Computed properties of CsKPF6 (P3m1)

CsKPF6 was derived from Cs2BiF6 (P-3m1) by replacing 50% of the Cs by K in an ordered pattern, then replacing Bi by P.

We optimised the atoms and lattice with plane-wave PBEsol in our DFT code, keeping the symmetry. For comparison we relaxed it with the hybrid HSE06 (our DFT code) and the machine-learned potential SevenNet-0.

Computing times, on virtual CPUs of a shared AMD EPYC server
Method | k-points | One run
PBEsol (our DFT code) | 6×6×7 | 30 s on 1 CPU
r2SCAN (our DFT code) | 6×6×7 | 27 s on 1 CPU
MS-PBEl (VASP) | 6×6×7 | not given
HSE06 (our DFT code) | 6×6×7 | 51 s on 6 CPUs
SevenNet-0 | n/a | under 1 s on 1 CPU
One run is the wall time to compute the 9-atom cell from scratch, at fixed geometry with those k-points, plus any analysis of its bands, orbitals and charges, which differs between methods.

The cell's proportions changed by 24% as it relaxed. A machine-learned potential finds that this structure, once disturbed, distorts and gains at least 146 meV per atom. The formation energy's elemental references include orthorhombic P. HSE06 tends to make a metal's bands too wide and its moments too large, so a GGA is often nearer to measurement. The density of states is a broadened average over interpolated bands, and can be 20% or more from the value at the Fermi level itself. A review of the runs doubts the volume per atom from r2SCAN (our DFT code) and LDA (VASP), as this method may have relaxed the cell to another structure than the given one.

Method | Formation energy (eV/atom) | Volume per atom (Å³) | Bulk modulus (GPa) | Density of states at E_F (states/eV per atom)
PBEsol | −2.509 | 17.99 | 12 | 0.42
HSE06 | −2.489 | 19.48 | n/a | 0.34
SevenNet-0 | −2.626 | 27.54 | n/a | n/a

It has no band gap in PBEsol, and the states at the Fermi level are mainly F p and P s. It has none in HSE06 either. LDA in the program VASP disagrees on the volume per atom, giving 14.80 Å³.

At 0 K, PBEsol finds no imaginary vibration at the zone centre, though r2SCAN in our DFT code finds it unstable, with imaginary vibration at the zone centre (down to 83i cm⁻¹).

{"space_group": "P3m1 (No. 156)", "abc_angstrom": [5.854, 5.854, 5.457], "angles": [90, 90, 120], "sites": [["F", "3d", 0.1482, 0.2965, 0.8342], ["F", "3d", 0.2852, 0.1426, 0.2064], ["K", "1b", 0.3333, 0.6667, 0.1853], ["Cs", "1c", 0.6667, 0.3333, 0.6718], ["P", "1a", 0, 0, 0.0211]]}